Relaxed structures: Co3AgCu4

In Co3AgCu4, every Co atom was replaced by Ru, Rh or Ir. Each began in the structure of Co3AgCu4, and the atoms and the lattice relaxed within its symmetry.

Ru3AgCu4 (Cm), relaxed in PBEsol:
{"group": "Cm", "cell": {"a": 17.435, "b": 2.628, "c": 4.544, "beta": 94.13}, "sites": [["Ag", "2a", 0.3125, 0.5, 0.1881], ["Cu", "2a", 0.0641, 0, 0.3052], ["Cu", "2a", 0.1878, 0.5, 0.4745], ["Cu", "2a", 0.3118, 0, 0.6909], ["Cu", "2a", 0.4372, 0.5, 0.5405], ["Ru", "2a", 0.0618, 0.5, 0.7963], ["Ru", "2a", 0.1795, 0, 0.9658], ["Ru", "2a", 0.4453, 0, 0.0388]]}

Rh3AgCu4 (Cm), relaxed in PBEsol:
{"group": "Cm", "cell": {"a": 17.96, "b": 2.66, "c": 4.49, "beta": 103.99}, "sites": [["Ag", "2a", 0.1876, 0, 0.8418], ["Cu", "2a", 0.0619, 0, 0.4015], ["Cu", "2a", 0.1876, 0.5, 0.3416], ["Cu", "2a", 0.3137, 0, 0.6401], ["Cu", "2a", 0.4363, 0.5, 0.6114], ["Rh", "2a", 0.0577, 0.5, 0.8991], ["Rh", "2a", 0.3177, 0.5, 0.1509], ["Rh", "2a", 0.4375, 0, 0.1137]]}

Ir3AgCu4 (Cm), relaxed in PBEsol:
{"group": "Cm", "cell": {"a": 18.125, "b": 2.676, "c": 4.503, "beta": 104.07}, "sites": [["Ag", "2a", 0.1876, 0, 0.8371], ["Cu", "2a", 0.0614, 0, 0.4092], ["Cu", "2a", 0.1881, 0.5, 0.3361], ["Cu", "2a", 0.3125, 0, 0.6384], ["Cu", "2a", 0.4374, 0.5, 0.6091], ["Ir", "2a", 0.0585, 0.5, 0.9092], ["Ir", "2a", 0.318, 0.5, 0.1525], ["Ir", "2a", 0.4366, 0, 0.1084]]}

Ru3AgCu4 (Cm), held on the lattice of Co3AgCu4, relaxed in r2SCAN:
{"group": "Cm", "cell": {"a": 17.316, "b": 2.553, "c": 4.512, "beta": 103.57}, "sites": [["Ag", "2a", 0.1877, 0, 0.8346], ["Cu", "2a", 0.0623, 0, 0.421], ["Cu", "2a", 0.1877, 0.5, 0.3364], ["Cu", "2a", 0.3129, 0, 0.6273], ["Cu", "2a", 0.4353, 0.5, 0.6082], ["Ru", "2a", 0.0566, 0.5, 0.9159], ["Ru", "2a", 0.3186, 0.5, 0.138], ["Ru", "2a", 0.4389, 0, 0.1186]]}

Ru3AgCu4 (Cm), held on the lattice of Co3AgCu4, relaxed in PBEsol:
{"group": "Cm", "cell": {"a": 17.15, "b": 2.539, "c": 4.442, "beta": 103.39}, "sites": [["Ag", "2a", 0.1876, 0, 0.8378], ["Cu", "2a", 0.0629, 0, 0.4156], ["Cu", "2a", 0.1877, 0.5, 0.3391], ["Cu", "2a", 0.3128, 0, 0.6287], ["Cu", "2a", 0.4351, 0.5, 0.6102], ["Ru", "2a", 0.0568, 0.5, 0.9097], ["Ru", "2a", 0.3182, 0.5, 0.1382], ["Ru", "2a", 0.439, 0, 0.1207]]}
